Crystal record: LuScC3N6 (R3)

This crystal was derived from Lu2C3N6 (R32) by replacing 50% of the Lu by Sc in an ordered pattern.

How was it computed?
HSE06: hybrid DFT (VASP), gave the structure
r2SCAN: meta-GGA DFT (VASP), relaxed for itself
PET-OMAD-S: machine-learned potential, relaxed for itself
r2SCAN+rVV10: meta-GGA DFT (VASP), at the HSE06 geometry

Computing times, on virtual CPUs of a shared AMD EPYC server
Method | k-points | One run
HSE06 (VASP) | 2×2×2 | 9.2 min on 2 CPUs
r2SCAN (VASP) | 6×6×6 | 3.5 min on 4 CPUs
r2SCAN+rVV10 (VASP) | 6×6×6 | 9.6 min on 2 CPUs
TASK (VASP) | 6×6×6 | 8.4 min on 1 CPU
HSE12s (VASP) | 3×3×3 | 5.2 min on 16 CPUs
HSE06+BSE (VASP) | 6×6×6 | 39 min on 16 CPUs
PET-OMAD-S | n/a | under 1 s on 1 CPU
One run is the wall time to compute the 11-atom cell from scratch, at fixed geometry with those k-points, plus any analysis of its bands, orbitals and charges, which differs between methods. Semilocal runs correct the energies, forces and stresses of HSE06 (VASP) and HSE12s (VASP) for a coarse k-mesh, and a single run's time leaves them out. The time of a method with +BSE in its name includes its semilocal bands and screening, but not the run whose gap it borrows.

The formation energy's elemental references include diamond-cubic C. The HSE06 k-mesh is coarse, which can put its gap about 0.1 eV off.

What does the calculation predict?
Property | HSE06 | r2SCAN | PET-OMAD-S | r2SCAN+rVV10
Band gap (eV) | 4.57 | 3.60 | n/a | 3.57
Formation energy (eV/atom) | −0.810 | −0.903 | −0.685 | n/a
Volume per atom (Å³) | 14.52 | 14.37 | 14.13 | n/a
Bulk modulus (GPa) | 79 | 68 | 85 | n/a
Harmonic-mean hole mass (m_e) | n/a | 1.16 | n/a | 1.08
Shear modulus (GPa) | 30 | 29 | 32 | n/a
Debye temperature from elasticity (K) | 399 | 389 | 412 | n/a

In HSE06 the gap is nearly direct.

What is known of its stability?
At 0 K, PBEsol in the program VASP finds no imaginary vibration at the zone centre.

Where are the atoms?
{"space_group": "R3 (No. 146, hexagonal axes)", "abc_angstrom": [6.134, 6.134, 14.705], "angles": [90, 90, 120], "sites": [["C", "9b", 0.0322, 0.3008, 0.0005], ["N", "9b", 0.3289, 0.1188, 0.2579], ["N", "9b", 0.3152, 0.0604, 0.0765], ["Sc", "3a", 0, 0, 0.1711], ["Lu", "3a", 0, 0, 0.824]]}

Lu has 6 N at 2.29 to 2.34 Å; Sc has 6 N at 2.18 to 2.26 Å.